Relaxed structures: FeSb2

Films of FeSb2 with (001) faces were cut to different thicknesses. Each has the bulk's composition, and bare surfaces. The in-plane lattice was held at the bulk's, and all atoms relaxed.

FeSb2 (Pnnm), relaxed in LDA (CP2K):
{"group": "Pnnm", "cell": {"a": 5.743, "b": 6.409, "c": 3.124}, "sites": [["Fe", "2a", 0, 0, 0], ["Sb", "4g", 0.1909, 0.3542, 0]]}

The (001) surface of FeSb2 (Pnnm), 6.2 Å film, relaxed in LDA (CP2K) (doubtful):
12
Lattice="5.7461 0 0 0 6.4084 0 0 0 17.678" pbc="T T F"
Sb 1.13 2.153 6.57
Sb 4.617 4.256 6.57
Fe 0 0 6.707
Sb 3.956 0.954 8.006
Fe 2.873 3.204 8.037
Sb 1.79 5.455 8.006
Fe 0 0 9.641
Sb 1.083 2.25 9.672
Sb 4.663 4.158 9.672
Fe 2.873 3.204 10.971
Sb 4.003 1.051 11.108
Sb 1.744 5.357 11.108

The (001) surface of FeSb2 (Pnnm), 7.8 Å film, relaxed in LDA (CP2K) (doubtful):
15
Lattice="5.7461 0 0 0 6.4084 0 0 0 19.2373" pbc="T T F"
Sb 1.123 2.161 6.523
Sb 4.623 4.247 6.523
Fe 0 0 6.69
Sb 3.969 0.952 8.028
Sb 1.777 5.456 8.028
Fe 2.873 3.204 8.052
Fe 0 0 9.619
Sb 1.094 2.266 9.619
Sb 4.652 4.142 9.619
Sb 3.969 0.952 11.209
Fe 2.873 3.204 11.185
Sb 1.777 5.456 11.209
Fe 0 0 12.548
Sb 1.123 2.161 12.715
Sb 4.623 4.247 12.715
